Tetragonal NbTiCoSi2 from first principles

NbTiCoSi2 was derived from ZrTiCoSi2 (I-4m2; itself made from Co2ZrSi2 by substitution) by replacing Zr by Nb.

Method
Structure relaxed by PBE in the program VASP. Relaxed separately: the machine-learned potential PET-OMat-S.

Computing times, on virtual CPUs of a shared server
Method | k-points | One run
PBE (VASP) | 10×10×10 | 4.6 min on 2 CPUs
PET-OMat-S | n/a | under 1 s on 1 CPU
One run is the wall time to compute the 5-atom cell from scratch, at fixed geometry with those k-points, plus any analysis of its bands, orbitals and charges, which differs between methods.

The density of states is a broadened average over interpolated bands, and can be 20% or more from the value at the Fermi level itself. Bulk NbTiCoSi2 was computed with parallel spins. At its relaxed geometry under PBE, one antiparallel start ends within 15 meV per magnetic atom, so the true order is left open.

Structure
The crystal is tetragonal (I-4m2). Its primitive cell in JSON:
{"lattice_angstrom": [[0.0, -3.6329, 0.0], [-3.6329, 0.0, 0.0], [1.8164, -1.8164, -5.5316]], "species": ["Si", "Si", "Ti", "Co", "Nb"], "fractional": [[0.3964, 0.6036, 0.2073], [0.6036, 0.3964, 0.7927], [0.25, 0.25, 0.5], [0.75, 0.75, 0.5], [0.0, 0.0, 0.0]]}

Properties
Property | PBE | PET-OMat-S
Formation energy (eV/atom) | −0.336 | −0.384
Spin moment per atom (μB) | 0.27 | n/a
Volume per atom (Å³) | 14.60 | 14.55
Bulk modulus (GPa) | n/a | 170
Density of states at E_F (states/eV per atom) | 0.98 | n/a

It has no band gap in PBE, and the states at the Fermi level are mainly Co d, Ti d and Nb d.

Stability
At 0 K, PET-OMat-S finds no imaginary vibration in a supercell of 40 atoms.